Relaxed structures: LaHg

The amount of Cd in strained LaHg was varied, by putting it in place of one Hg atom in cells of 32, 16 and 8 atoms. In each cell the atoms and the lattice normal to the strained plane relaxed.

Cd substituting for Hg in LaHg (P4/mmm), under +3% of biaxial strain in the (001) plane, 6.25% Cd, relaxed in PBEsol:
{"group": "I4/mmm", "cell": {"a": 11.192, "c": 14.674}, "sites": [["Cd", "2a", 0, 0, 0], ["Hg", "2b", 0, 0, 0.5], ["Hg", "4c", 0, 0.5, 0], ["Hg", "4d", 0, 0.5, 0.25], ["Hg", "4e", 0, 0, 0.2462], ["Hg", "8f", 0.25, 0.25, 0.25], ["Hg", "8h", 0.2462, 0.2462, 0], ["La", "16n", 0, 0.2484, 0.3759], ["La", "16n", 0, 0.2523, 0.1261]]}

Cd substituting for Hg in LaHg (P4/mmm), under +3% of biaxial strain in the (001) plane, 12.5% Cd, relaxed in PBEsol:
{"group": "I4/mmm", "cell": {"a": 7.914, "c": 14.644}, "sites": [["Cd", "2a", 0, 0, 0], ["Hg", "2b", 0, 0, 0.5], ["Hg", "4c", 0, 0.5, 0], ["Hg", "4d", 0, 0.5, 0.25], ["Hg", "4e", 0, 0, 0.2434], ["La", "16m", 0.2475, 0.2475, 0.3746]]}

Cd substituting for Hg in LaHg (P4/mmm), under +3% of biaxial strain in the (001) plane, 25% Cd, relaxed in PBEsol:
{"group": "I4/mmm", "cell": {"a": 7.914, "c": 7.335}, "sites": [["Cd", "2a", 0, 0, 0], ["Hg", "2b", 0, 0, 0.5], ["Hg", "4c", 0, 0.5, 0], ["La", "8f", 0.25, 0.25, 0.25]]}

Cd substituting for Hg in LaHg (P4/mmm), under +3% of biaxial strain in the (001) plane, 25% Cd, relaxed in r2SCAN:
{"group": "I4/mmm", "cell": {"a": 7.914, "c": 7.67}, "sites": [["Cd", "2a", 0, 0, 0], ["Hg", "2b", 0, 0, 0.5], ["Hg", "4c", 0, 0.5, 0], ["La", "8f", 0.25, 0.25, 0.25]]}
